Relaxed structures: B6C

In B6C, every C atom was replaced by Si or Ge. Each began in the structure of B6C, and the atoms and the lattice relaxed within its symmetry.

B6C (R-3m), relaxed in SCAN+rVV10 (VASP):
{"group": "R-3m", "cell": {"a": 5.529, "c": 12.187}, "sites": [["B", "18h", 0.0129, 0.5065, 0.8074], ["B", "18h", 0.1081, 0.5541, 0.0551], ["C", "6c", 0, 0, 0.1306]]}

B6C (R-3m), relaxed in HISS (our DFT code):
{"group": "R-3m", "cell": {"a": 5.508, "c": 12.181}, "sites": [["B", "18h", 0.011, 0.5055, 0.808], ["B", "18h", 0.1085, 0.5542, 0.0553], ["C", "6c", 0, 0, 0.1321]]}

B6C (R-3m), relaxed in rev-vdW-DF2 (CP2K):
{"group": "R-3m", "cell": {"a": 5.546, "c": 12.183}, "sites": [["B", "18h", 0.013, 0.5065, 0.8073], ["B", "18h", 0.1088, 0.5544, 0.055], ["C", "6c", 0, 0, 0.1301]]}

B6Si (R-3m), unstable to distortion according to a learned potential, relaxed in r2SCAN (our DFT code):
{"group": "R-3m", "cell": {"a": 6.171, "c": 11.896}, "sites": [["B", "18h", 0.0313, 0.5157, 0.1949], ["B", "18h", 0.1051, 0.2101, 0.3828], ["Si", "6c", 0, 0, 0.1312]]}

B6Si (R-3m), unstable to distortion according to a learned potential, relaxed in PBEsol (our DFT code):
{"group": "R-3m", "cell": {"a": 6.17, "c": 11.758}, "sites": [["B", "18h", 0.0324, 0.5162, 0.1952], ["B", "18h", 0.104, 0.208, 0.3816], ["Si", "6c", 0, 0, 0.1315]]}

B6Si (R-3m), unstable to distortion according to a learned potential, relaxed in HISS (our DFT code):
{"group": "R-3m", "cell": {"a": 6.14, "c": 11.821}, "sites": [["B", "18h", 0.0321, 0.516, 0.1945], ["B", "18h", 0.1044, 0.2088, 0.3826], ["Si", "6c", 0, 0, 0.1353]]}

B6Si (R-3m), unstable to distortion according to a learned potential, relaxed in HSE06 (our DFT code):
{"group": "R-3m", "cell": {"a": 6.164, "c": 11.832}, "sites": [["B", "18h", 0.0321, 0.5161, 0.1947], ["B", "18h", 0.1045, 0.2089, 0.3824], ["Si", "6c", 0, 0, 0.1348]]}

B6Ge (R-3m), relaxed in PBEsol (our DFT code):
{"group": "R-3m", "cell": {"a": 6.242, "c": 11.71}, "sites": [["B", "18h", 0.0372, 0.5186, 0.1953], ["B", "18h", 0.1034, 0.2067, 0.3809], ["Ge", "6c", 0, 0, 0.1308]]}

B6Ge (R-3m), relaxed in SCAN+rVV10 (VASP):
{"group": "R-3m", "cell": {"a": 6.228, "c": 11.779}, "sites": [["B", "18h", 0.0364, 0.5182, 0.1952], ["B", "18h", 0.1044, 0.2088, 0.3817], ["Ge", "6c", 0, 0, 0.13]]}

B6Ge (R-3m), relaxed in HISS (our DFT code):
{"group": "R-3m", "cell": {"a": 6.213, "c": 11.777}, "sites": [["B", "18h", 0.0368, 0.5184, 0.1946], ["B", "18h", 0.1038, 0.2076, 0.382], ["Ge", "6c", 0, 0, 0.1339]]}

B6Ge (R-3m), relaxed in HSE06 (our DFT code):
{"group": "R-3m", "cell": {"a": 6.243, "c": 11.789}, "sites": [["B", "18h", 0.0371, 0.5186, 0.1948], ["B", "18h", 0.1038, 0.2076, 0.3818], ["Ge", "6c", 0, 0, 0.1339]]}

B6Ge (R-3m), relaxed in rev-vdW-DF2 (CP2K):
{"group": "R-3m", "cell": {"a": 6.273, "c": 11.788}, "sites": [["B", "18h", 0.0379, 0.5189, 0.1953], ["B", "18h", 0.104, 0.2079, 0.3812], ["Ge", "6c", 0, 0, 0.13]]}
